Relaxed structures: Ti2NbVN4

Biaxial strain was applied to Ti2NbVN4 in the (10-10) plane. Positive strain is tensile. The atoms and the rest of the lattice relaxed, so that the only stress is the imposed one.

Ti2NbVN4 (R3m), unstable to distortion according to a learned potential, relaxed in TPSS (VASP):
{"group": "R3m", "cell": {"a": 3.006, "c": 29.621}, "sites": [["N", "3a", 0, 0, 0.0003], ["N", "3a", 0, 0, 0.2516], ["N", "3a", 0, 0, 0.5031], ["N", "3a", 0, 0, 0.7453], ["Nb", "3a", 0, 0, 0.1246], ["Ti", "3a", 0, 0, 0.627], ["Ti", "3a", 0, 0, 0.8759], ["V", "3a", 0, 0, 0.3721]]}

Ti2NbVN4 (R3m), -3% biaxial strain in the (10-10) plane, relaxed in PBEsol (Quantum ESPRESSO):
{"group": "Cm", "cell": {"a": 5.294, "b": 2.889, "c": 9.675, "beta": 101.43}, "sites": [["N", "2a", 0.0007, 0.5, 0.4913], ["N", "2a", 0.2494, 0.5, 0.2451], ["N", "2a", 0.2523, 0, 0.7647], ["N", "2a", 0.4974, 0.5, 0.9981], ["Nb", "2a", 0.3772, 0.5, 0.627], ["Ti", "2a", 0.1278, 0, 0.372], ["Ti", "2a", 0.3716, 0, 0.1187], ["V", "2a", 0.1236, 0.5, 0.8831]]}

Ti2NbVN4 (R3m), -1.5% biaxial strain in the (10-10) plane, relaxed in PBEsol (Quantum ESPRESSO):
{"group": "Cm", "cell": {"a": 5.221, "b": 2.933, "c": 9.8, "beta": 100.66}, "sites": [["N", "2a", 0.0014, 0.5, 0.5091], ["N", "2a", 0.0014, 0, 0.0017], ["N", "2a", 0.2465, 0.5, 0.2356], ["N", "2a", 0.2511, 0, 0.7548], ["Nb", "2a", 0.1241, 0, 0.3736], ["Ti", "2a", 0.1277, 0.5, 0.8811], ["Ti", "2a", 0.3741, 0.5, 0.6278], ["V", "2a", 0.3737, 0, 0.1162]]}

Ti2NbVN4 (R3m), +1.5% biaxial strain in the (10-10) plane, relaxed in PBEsol (Quantum ESPRESSO):
{"group": "Cm", "cell": {"a": 5.1, "b": 3.023, "c": 10.059, "beta": 99.36}, "sites": [["N", "2a", 0.0047, 0.5, 0.5094], ["N", "2a", 0.244, 0.5, 0.2359], ["N", "2a", 0.2521, 0, 0.7548], ["N", "2a", 0.4996, 0.5, 0.0014], ["Nb", "2a", 0.1249, 0, 0.3739], ["Ti", "2a", 0.1263, 0.5, 0.8807], ["Ti", "2a", 0.378, 0.5, 0.6281], ["V", "2a", 0.3704, 0, 0.1158]]}

Ti2NbVN4 (R3m), +3% biaxial strain in the (10-10) plane, relaxed in PBEsol (Quantum ESPRESSO):
{"group": "Cm", "cell": {"a": 5.042, "b": 3.067, "c": 10.191, "beta": 98.79}, "sites": [["N", "2a", 0.0061, 0.5, 0.5094], ["N", "2a", 0.2428, 0.5, 0.2358], ["N", "2a", 0.2527, 0, 0.7549], ["N", "2a", 0.4988, 0.5, 0.0014], ["Nb", "2a", 0.1251, 0, 0.3737], ["Ti", "2a", 0.1257, 0.5, 0.8804], ["Ti", "2a", 0.3801, 0.5, 0.6287], ["V", "2a", 0.3687, 0, 0.1158]]}

Ti2NbVN4 (R3m), +3% biaxial strain in the (10-10) plane, other dimensions held, relaxed in PBEsol (Quantum ESPRESSO):
{"group": "Cm", "cell": {"a": 5.158, "b": 3.067, "c": 10.217, "beta": 99.69}, "sites": [["N", "2a", 0.0046, 0.5, 0.5091], ["N", "2a", 0.2438, 0.5, 0.2373], ["N", "2a", 0.2521, 0, 0.7546], ["N", "2a", 0.4998, 0.5, 0.0015], ["Nb", "2a", 0.1239, 0, 0.3745], ["Ti", "2a", 0.1257, 0.5, 0.8813], ["Ti", "2a", 0.3788, 0.5, 0.627], ["V", "2a", 0.3712, 0, 0.1147]]}
